Relaxed structures: CePt5

In CePt5, every Ce atom was replaced by Ca, La, Pr or Er. Each began in the structure of CePt5, and the atoms and the lattice relaxed within its symmetry.

CePt5 (P6/mmm), spin-polarized, relaxed in PBEsol (VASP):
{"group": "P6/mmm", "cell": {"a": 5.323, "c": 4.372}, "sites": [["Ce", "1a", 0, 0, 0], ["Pt", "2c", "1/3", "2/3", 0], ["Pt", "3g", 0, 0.5, 0.5]]}

CePt5 (P6/mmm), spin-polarized, relaxed in WC (GPAW):
{"group": "P6/mmm", "cell": {"a": 5.34, "c": 4.397}, "sites": [["Ce", "1a", 0, 0, 0], ["Pt", "2c", "1/3", "2/3", 0], ["Pt", "3g", 0, 0.5, 0.5]]}

CePt5 (P6/mmm), spin-polarized, relaxed in r2SCAN-L (VASP):
{"group": "P6/mmm", "cell": {"a": 5.41, "c": 4.446}, "sites": [["Ce", "1a", 0, 0, 0], ["Pt", "2c", "1/3", "2/3", 0], ["Pt", "3g", 0, 0.5, 0.5]]}

CaPt5 (P6/mmm), relaxed in r2SCAN-L (VASP):
{"group": "P6/mmm", "cell": {"a": 5.379, "c": 4.439}, "sites": [["Ca", "1a", 0, 0, 0], ["Pt", "2c", "1/3", "2/3", 0], ["Pt", "3g", 0, 0.5, 0.5]]}

LaPt5 (P6/mmm), relaxed in r2SCAN-L (VASP):
{"group": "P6/mmm", "cell": {"a": 5.452, "c": 4.441}, "sites": [["La", "1a", 0, 0, 0], ["Pt", "2c", "1/3", "2/3", 0], ["Pt", "3g", 0, 0.5, 0.5]]}

PrPt5 (P6/mmm), spin-polarized, relaxed in PBEsol (VASP):
{"group": "P6/mmm", "cell": {"a": 5.333, "c": 4.371}, "sites": [["Pr", "1a", 0, 0, 0], ["Pt", "2c", "1/3", "2/3", 0], ["Pt", "3g", 0, 0.5, 0.5]]}

PrPt5 (P6/mmm), spin-polarized, relaxed in r2SCAN-L (VASP):
{"group": "P6/mmm", "cell": {"a": 5.421, "c": 4.441}, "sites": [["Pr", "1a", 0, 0, 0], ["Pt", "2c", "1/3", "2/3", 0], ["Pt", "3g", 0, 0.5, 0.5]]}

ErPt5 (P6/mmm), spin-polarized, relaxed in r2SCAN (our DFT code):
{"group": "P6/mmm", "cell": {"a": 5.304, "c": 4.427}, "sites": [["Er", "1a", 0, 0, 0], ["Pt", "2c", "1/3", "2/3", 0], ["Pt", "3g", 0, 0.5, 0.5]]}

CaPt5 (P6/mmm), held on the lattice of CePt5, relaxed in PBEsol (VASP):
{"group": "P6/mmm", "cell": {"a": 5.323, "c": 4.372}, "sites": [["Ca", "1a", 0, 0, 0], ["Pt", "2c", "1/3", "2/3", 0], ["Pt", "3g", 0, 0.5, 0.5]]}

CaPt5 (P6/mmm), held on the lattice of CePt5, relaxed in r2SCAN-L (VASP):
{"group": "P6/mmm", "cell": {"a": 5.41, "c": 4.446}, "sites": [["Ca", "1a", 0, 0, 0], ["Pt", "2c", "1/3", "2/3", 0], ["Pt", "3g", 0, 0.5, 0.5]]}

CaPt5 (P6/mmm), held on the lattice of CePt5, relaxed in r2SCAN (our DFT code):
{"group": "P6/mmm", "cell": {"a": 5.357, "c": 4.408}, "sites": [["Ca", "1a", 0, 0, 0], ["Pt", "2c", "1/3", "2/3", 0], ["Pt", "3g", 0, 0.5, 0.5]]}
